Relaxed structures: TiCu

Films of TiCu with (11-20) faces were cut to different thicknesses. Each has the bulk's composition, and bare surfaces. The in-plane lattice was held at the bulk's, and all atoms relaxed.

TiCu (P-6m2), relaxed in PBE (GPAW):
{"group": "P-6m2", "cell": {"a": 2.713, "c": 4.565}, "sites": [["Cu", "1d", "1/3", "2/3", 0.5], ["Ti", "1a", 0, 0, 0]]}

The (11-20) surface of TiCu (P-6m2), 4.1 Å film, relaxed in PBE (GPAW):
6
Lattice="4.5659 0 0 0 4.6995 0 0 0 15.7089" pbc="T T F"
Ti 0 2.461 6.541
Cu 2.283 0.66 6.591
Ti 0 0.136 7.854
Cu 2.283 3.021 7.854
Cu 2.283 0.66 9.118
Ti 0 2.461 9.168

The (11-20) surface of TiCu (P-6m2), 5.4 Å film, relaxed in PBE (GPAW):
8
Lattice="4.5659 0 0 0 4.6995 0 0 0 17.0633" pbc="T T F"
Ti 0 2.306 6.443
Cu 2.283 0.86 6.909
Cu 2.283 3.177 7.579
Ti 0 4.622 8.026
Ti 0 2.272 9.037
Cu 2.283 0.828 9.484
Cu 2.283 3.21 10.155
Ti 0 4.656 10.62

The (11-20) surface of TiCu (P-6m2), 6.8 Å film, relaxed in PBE (GPAW):
10
Lattice="4.5659 0 0 0 4.6995 0 0 0 18.4177" pbc="T T F"
Ti 0 2.495 6.501
Cu 2.283 0.703 6.634
Ti 0 0.055 7.808
Cu 2.283 3.055 7.796
Cu 2.283 0.71 9.209
Ti 0 2.34 9.209
Ti 0 0.055 10.609
Cu 2.283 3.055 10.622
Cu 2.283 0.703 11.783
Ti 0 2.495 11.917

The (11-20) surface of TiCu (P-6m2), 8.1 Å film, relaxed in PBE (GPAW):
12
Lattice="4.5659 0 0 0 4.6995 0 0 0 19.7722" pbc="T T F"
Ti 0 2.34 6.43
Cu 2.283 0.937 6.983
Cu 2.283 3.242 7.701
Ti 0 4.625 7.968
Ti 0 2.231 8.986
Cu 2.283 0.725 9.47
Cu 2.283 3.074 10.302
Ti 0 4.581 10.786
Ti 0 2.275 11.804
Cu 2.283 0.892 12.071
Cu 2.283 3.286 12.789
Ti 0 4.69 13.343
